Relaxed structures: Co15Al4

Biaxial strain was applied to Co15Al4 in the (001) plane. Positive strain is tensile. The atoms and the rest of the lattice relaxed, so that the only stress is the imposed one.

Co15Al4 (P4/mmm), -1% biaxial strain in the (001) plane, spin-polarized, relaxed in PBEsol (VASP):
{"group": "P4/mmm", "cell": {"a": 3.51, "c": 17.265}, "sites": [["Al", "2g", 0, 0, 0.1911], ["Al", "2g", 0, 0, 0.3973], ["Co", "1c", 0.5, 0.5, 0], ["Co", "2e", 0, 0.5, 0.5], ["Co", "2h", 0.5, 0.5, 0.1923], ["Co", "2h", 0.5, 0.5, 0.3964], ["Co", "4i", 0, 0.5, 0.0867], ["Co", "4i", 0, 0.5, 0.2944]]}

Co15Al4 (P4/mmm), -2% biaxial strain in the (001) plane, spin-polarized, relaxed in PBEsol (VASP):
{"group": "P4/mmm", "cell": {"a": 3.475, "c": 17.577}, "sites": [["Al", "2g", 0, 0, 0.1914], ["Al", "2g", 0, 0, 0.3974], ["Co", "1c", 0.5, 0.5, 0], ["Co", "2e", 0, 0.5, 0.5], ["Co", "2h", 0.5, 0.5, 0.1925], ["Co", "2h", 0.5, 0.5, 0.3968], ["Co", "4i", 0, 0.5, 0.0872], ["Co", "4i", 0, 0.5, 0.2945]]}

Co15Al4 (P4/mmm), -3% biaxial strain in the (001) plane, spin-polarized, relaxed in PBEsol (VASP):
{"group": "P4/mmm", "cell": {"a": 3.439, "c": 17.859}, "sites": [["Al", "2g", 0, 0, 0.1917], ["Al", "2g", 0, 0, 0.3975], ["Co", "1c", 0.5, 0.5, 0], ["Co", "2e", 0, 0.5, 0.5], ["Co", "2h", 0.5, 0.5, 0.1925], ["Co", "2h", 0.5, 0.5, 0.3972], ["Co", "4i", 0, 0.5, 0.0877], ["Co", "4i", 0, 0.5, 0.2947]]}

Co15Al4 (P4/mmm), -3% biaxial strain in the (001) plane, other dimensions held, spin-polarized, relaxed in PBEsol (VASP):
{"group": "P4/mmm", "cell": {"a": 3.439, "c": 16.946}, "sites": [["Al", "2g", 0, 0, 0.1909], ["Al", "2g", 0, 0, 0.3973], ["Co", "1c", 0.5, 0.5, 0], ["Co", "2e", 0, 0.5, 0.5], ["Co", "2h", 0.5, 0.5, 0.1914], ["Co", "2h", 0.5, 0.5, 0.3963], ["Co", "4i", 0, 0.5, 0.0863], ["Co", "4i", 0, 0.5, 0.2941]]}
